Relaxed structures: CaTaNO2

In CaTaNO2, a fraction x of the Ca atoms was replaced by Zn. Every composition used one cell of 20 atoms with 4 of these sites, and the atoms and the lattice relaxed.

CaTaNO2 (I4/mcm), relaxed in HSE06 (VASP):
{"group": "I4/mcm", "cell": {"a": 5.464, "c": 8.132}, "sites": [["Ca", "4b", 0, 0.5, 0.25], ["N", "4a", 0, 0, 0.25], ["O", "8h", 0.1794, 0.3206, 0], ["Ta", "4c", 0, 0, 0]]}

Ca3ZnTa4N4O8 (P-42m), unstable to distortion according to a learned potential, relaxed in PBEsol (GPAW):
{"group": "P-42m", "cell": {"a": 5.401, "c": 8.146}, "sites": [["Ca", "1a", 0, 0, 0], ["Ca", "1b", 0.5, 0.5, 0.5], ["Ca", "1d", 0.5, 0.5, 0], ["N", "2e", 0, 0.5, 0], ["N", "2f", 0, 0.5, 0.5], ["O", "4n", 0.17, 0.17, 0.7432], ["O", "4n", 0.3283, 0.3283, 0.2474], ["Ta", "4m", 0, 0.5, 0.2512], ["Zn", "1c", 0, 0, 0.5]]}

Ca3ZnTa4N4O8 (P-42m), unstable to distortion according to a learned potential, relaxed in r2SCAN (VASP):
{"group": "P-42m", "cell": {"a": 5.428, "c": 8.144}, "sites": [["Ca", "1a", 0, 0, 0], ["Ca", "1b", 0.5, 0.5, 0.5], ["Ca", "1d", 0.5, 0.5, 0], ["N", "2e", 0, 0.5, 0], ["N", "2f", 0, 0.5, 0.5], ["O", "4n", 0.172, 0.172, 0.7424], ["O", "4n", 0.3259, 0.3259, 0.2476], ["Ta", "4m", 0, 0.5, 0.2515], ["Zn", "1c", 0, 0, 0.5]]}

CaZnTa2N2O4 (I-42m), relaxed in HSE06 (VASP):
{"group": "I-42m", "cell": {"a": 5.384, "c": 8.076}, "sites": [["Ca", "2a", 0, 0, 0], ["N", "4c", 0, 0.5, 0], ["O", "8i", 0.1697, 0.1697, 0.7387], ["Ta", "4d", 0, 0.5, 0.25], ["Zn", "2b", 0, 0, 0.5]]}

CaZnTa2N2O4 (I-42m), relaxed in PBEsol (GPAW):
{"group": "I-42m", "cell": {"a": 5.365, "c": 8.106}, "sites": [["Ca", "2a", 0, 0, 0], ["N", "4c", 0, 0.5, 0], ["O", "8i", 0.1668, 0.1668, 0.7387], ["Ta", "4d", 0, 0.5, 0.25], ["Zn", "2b", 0, 0, 0.5]]}

CaZn3Ta4N4O8 (P-42m), unstable to distortion according to a learned potential, relaxed in PBEsol (GPAW):
{"group": "P-42m", "cell": {"a": 5.33, "c": 8.099}, "sites": [["Ca", "1a", 0, 0, 0], ["N", "2e", 0, 0.5, 0], ["N", "2f", 0, 0.5, 0.5], ["O", "4n", 0.1642, 0.1642, 0.7413], ["O", "4n", 0.3367, 0.3367, 0.2433], ["Ta", "4m", 0, 0.5, 0.2509], ["Zn", "1b", 0.5, 0.5, 0.5], ["Zn", "1c", 0, 0, 0.5], ["Zn", "1d", 0.5, 0.5, 0]]}

CaZn3Ta4N4O8 (P-42m), unstable to distortion according to a learned potential, relaxed in r2SCAN (VASP):
{"group": "P-42m", "cell": {"a": 5.355, "c": 8.09}, "sites": [["Ca", "1a", 0, 0, 0], ["N", "2e", 0, 0.5, 0], ["N", "2f", 0, 0.5, 0.5], ["O", "4n", 0.1658, 0.1658, 0.7407], ["O", "4n", 0.3353, 0.3353, 0.2442], ["Ta", "4m", 0, 0.5, 0.2512], ["Zn", "1b", 0.5, 0.5, 0.5], ["Zn", "1c", 0, 0, 0.5], ["Zn", "1d", 0.5, 0.5, 0]]}

ZnTaNO2 (I4/mcm), relaxed in HSE06 (VASP):
{"group": "I4/mcm", "cell": {"a": 5.311, "c": 8.045}, "sites": [["N", "4a", 0, 0, 0.25], ["O", "8h", 0.163, 0.337, 0], ["Ta", "4c", 0, 0, 0], ["Zn", "4b", 0, 0.5, 0.25]]}

ZnTaNO2 (I4/mcm), relaxed in PBEsol (GPAW):
{"group": "I4/mcm", "cell": {"a": 5.3, "c": 8.075}, "sites": [["N", "4a", 0, 0, 0.25], ["O", "8h", 0.161, 0.339, 0], ["Ta", "4c", 0, 0, 0], ["Zn", "4b", 0, 0.5, 0.25]]}
